Computed properties of MgCuSe2 (P4mm)

MgCuSe2 was built from MgSnO2 (P4mm; itself made from SnO by substitution) by replacing Sn by Cu, then replacing O by Se.

How was it computed?
We optimised the atoms and lattice with plane-wave rev-vdW-DF2 in VASP, keeping the symmetry.

Computing times, on virtual CPUs of a shared server
Method | k-points | One run
rev-vdW-DF2 (VASP) | 7×7×3 | 2.6 min on 8 CPUs
r2SCAN+rVV10 (VASP) | 7×7×3 | 8.5 min on 6 CPUs
One run is the wall time to compute the 12-atom cell from scratch, at fixed geometry with those k-points, plus any analysis of its bands, orbitals and charges, which differs between methods.

A machine-learned potential finds that this structure, once disturbed, distorts and gains at least 128 meV per atom. The density of states is a broadened average over interpolated bands, and can be 20% or more from the value at the Fermi level itself.

What does the calculation predict?
Method | Formation energy (eV/atom) | Volume per atom (Å³) | Density of states within 0.4 eV of E_F (states/eV per atom)
rev-vdW-DF2 | −0.343 | 23.14 | 0.37

It has no band gap in rev-vdW-DF2, and the states at the Fermi level are mainly Se p.

Where are the atoms?
The crystal is tetragonal (P4mm). Its primitive cell in POSCAR format:
MgCuSe2
1.0
4.9142 0 0
0 4.9142 0
0 0 11.5009
Se Mg Cu
6 3 3
Direct
0.5 0 0.999
0 0.5 0.999
0.5 0 0.331
0 0.5 0.331
0.5 0 0.6522
0 0.5 0.6522
0 0 0.0772
0.5 0.5 0.2623
0.5 0.5 0.7314
0 0 0.3711
0 0 0.6107
0.5 0.5 0.983